Relaxed structures: TaWMo

In TaWMo, every W atom was replaced by Ti or Nb. Each began in the structure of TaWMo, and the atoms and the lattice relaxed within its symmetry.

TaWMo (I4mm), relaxed in PBE (VASP):
{"group": "I4mm", "cell": {"a": 3.204, "c": 9.669}, "sites": [["Mo", "2a", 0, 0, 0.9964], ["Ta", "2a", 0, 0, 0.6659], ["W", "2a", 0, 0, 0.3377]]}

TaTiMo (I4mm), relaxed in r2SCAN (our DFT code):
{"group": "I4mm", "cell": {"a": 3.227, "c": 9.634}, "sites": [["Mo", "2a", 0, 0, 0.0017], ["Ta", "2a", 0, 0, 0.6549], ["Ti", "2a", 0, 0, 0.3434]]}

TaNbMo (I4mm), held on the lattice of TaWMo, relaxed in PBEsol (our DFT code):
{"group": "I4mm", "cell": {"a": 3.177, "c": 9.578}, "sites": [["Mo", "2a", 0, 0, 0.9996], ["Nb", "2a", 0, 0, 0.339], ["Ta", "2a", 0, 0, 0.6614]]}

TaNbMo (I4mm), held on the lattice of TaWMo, relaxed in r2SCAN (our DFT code):
{"group": "I4mm", "cell": {"a": 3.194, "c": 9.643}, "sites": [["Mo", "2a", 0, 0, 0.9996], ["Nb", "2a", 0, 0, 0.3397], ["Ta", "2a", 0, 0, 0.6607]]}
